Trigonal Co3AsO4F3 from first principles

The starting structure is that of Sn3PO4F3 (R3), with Sn replaced by Co, and P replaced by As.

Method
VASP relaxed the atoms and the lattice in PBE+U, with PBE PAW potentials (O, F, Co, As), a 520 eV cutoff, Gaussian smearing of 0.05 eV, U = 3.32 eV on Co d and 3×4×4 k-points along the computed cell's own vectors. r2SCAN was run once at that geometry, with no U, from the same starting spins. The spins are collinear and spin–orbit coupling is left out, so no moment has an orbital part. An atom's moment is the part within a sphere round it, so the atoms' moments needn't add up to the cell's. In a test, such moments on V to Ni lay typically 0.2 to 0.4 μB from measured ordered moments. In a test, a search of spin orders like the one below ended with antiparallel spins for three in four known antiferromagnets, and with parallel ones for seven in eight ferromagnets.

Computing times, on virtual CPUs of a shared server
Method | k-points | Work | Runs | Total CPU time
PBE+U (VASP) | 3×4×4 | 1 cell of 22 atoms, relaxed | 13 | 28 h
r2SCAN (VASP) | 3×4×4 | 1 cell of 22 atoms, fixed geometry | 1 | 5.3 h
A total includes any relaxation, mostly from another method's geometry, and further runs for band edges, spin states, other properties or references, whose cells and meshes can differ.

A machine-learned potential finds that the relaxed structure, once disturbed, distorts and gains about 24 meV per atom or more. The atoms moved far, or the cell changed much in shape, as it relaxed. So its bonds may not be those of the starting structure. The PBE+U formation energy is against the pure elements, each relaxed by the same method but with no U on Co. It includes the fitted corrections of Wang et al. (2021) that the Materials Project uses: −0.687 eV for each O, −0.462 eV for each F and −1.638 eV for each Co. In a test on known compounds, such values lay typically 0.05 eV per atom from measured enthalpies, and over 0.18 in one case of ten. It doesn't show whether the crystal is stable against other compounds.

Results
Net spin moment of the 22-atom cell: PBE+U gives 0.00 μB, r2SCAN gives 0.00 μB
Formation energy: PBE+U gives −1.776 eV/atom
Volume: PBE+U gives 16.48 Å³ per atom

In PBE+U the state given has antiparallel spins that cancel, and a gap at the computed k-points. Its spins started with sizes of 4 μB on Co. The cell was doubled to hold this order. The crystal was first relaxed from a start with parallel spins, and two other patterns of signs were then tried at that geometry. The lower lay 34 meV per atom of Co below the first state, so it was relaxed in its turn and is the one given. The first had parallel spins, with a net moment of 18.00 μB for this cell. An order that wasn't tried may lie lower. The relaxation kept the symmetry of the atoms and their starting spins. Any distortions of under 0.02 Å were then averaged out.

Structure
The crystal is trigonal (R3). Its 22-atom cell in JSON:
{"lattice_angstrom": [[0.0, 0.0, 7.3003], [6.5581, 3.7863, 1.2167], [-6.5581, 3.7863, 1.2167]], "species": ["O", "O", "O", "O", "O", "O", "O", "O", "F", "F", "F", "F", "F", "F", "Co", "Co", "Co", "Co", "Co", "Co", "As", "As"], "fractional": [[0.2391, 0.0, 0.0], [0.0656, 0.7724, 0.7625], [0.4469, 0.2375, 0.0099], [0.4518, 0.9901, 0.2276], [0.7391, 0.0, 0.0], [0.5656, 0.7724, 0.7625], [0.9469, 0.2375, 0.0099], [0.9518, 0.9901, 0.2276], [0.0155, 0.4881, 0.3907], [0.2595, 0.9026, 0.5119], [0.2109, 0.6093, 0.0974], [0.5155, 0.4881, 0.3907], [0.7595, 0.9026, 0.5119], [0.7109, 0.6093, 0.0974], [0.346, 0.7352, 0.6303], [0.2136, 0.8951, 0.2648], [0.1611, 0.3697, 0.1049], [0.846, 0.7352, 0.6303], [0.7136, 0.8951, 0.2648], [0.6611, 0.3697, 0.1049], [0.4896, 0.0, 0.0], [0.9896, 0.0, 0.0]]}

Spin moments in μB, in the same order of atoms:
PBE+U: 0.01 −0.01 0.01 −0.01 −0.01 0.01 −0.01 0.01 0.00 0.00 0.00 0.00 0.00 0.00 2.73 −2.73 2.73 −2.73 2.73 −2.73 0.00 0.00
r2SCAN: 0.01 −0.01 0.01 −0.01 −0.01 0.01 −0.01 0.01 0.00 0.00 0.00 0.00 0.00 0.00 2.68 −2.68 2.68 −2.68 2.68 −2.68 0.00 0.00